Monoclinic RuPtRh2Ni2 from first principles

This crystal was modelled from RuRh3Co2 (C2/m; itself made from Rh by substitution) by replacing Co by Ni, then replacing 33.3% of the Rh by Pt in an ordered pattern.

How was it computed?
Structure relaxed by PBEsol in the program VASP. Relaxed separately: the machine-learned potential SevenNet-0.

Computing times, on virtual CPUs of a shared server
Method | k-points | One run
PBEsol (VASP) | 9×9×8 | 1.9 min on 2 CPUs
SevenNet-0 | n/a | under 1 s on 1 CPU
One run is the wall time to compute the 6-atom cell from scratch, at fixed geometry with those k-points, plus any analysis of its bands, orbitals and charges, which differs between methods.

The density of states is a broadened average over interpolated bands, and can be 20% or more from the value at the Fermi level itself. The properties listed below are for a state with no moment on Ni. The k-mesh alone can make changes of about 3% in the density of states, so its trend here is hardly resolved.

Where are the atoms?
The crystal is monoclinic (C2/m). Its primitive cell in POSCAR format:
RuPtRh2Ni2
1.0
-4.553 -0.0087 -0.0001
2.2564 -3.9545 -0.0001
0.7583 1.3087 4.2616
Ni Ru Pt Rh
2 1 1 2
Direct
0.6625 0.3375 0
0.3375 0.6625 0
0.5 0.5 0.5
0 0 0
0.1703 0.8297 0.5
0.8297 0.1703 0.5

What does the calculation predict?
Formation energy (eV/atom): PBEsol gives 0.052, SevenNet-0 gives 0.041
Volume per atom (Å³): PBEsol gives 12.80, SevenNet-0 gives 13.32
Bulk modulus (GPa): SevenNet-0 gives 257
Density of states within 0.4 eV of E_F (states/eV per atom): PBEsol gives 1.58

It has no band gap in PBEsol, and the states at the Fermi level are mainly Ni d and Rh d.

What is known of its stability?
At 0 K, SevenNet-0 finds no imaginary vibration in a supercell of 48 atoms. In PBEsol it is unstable against its elements.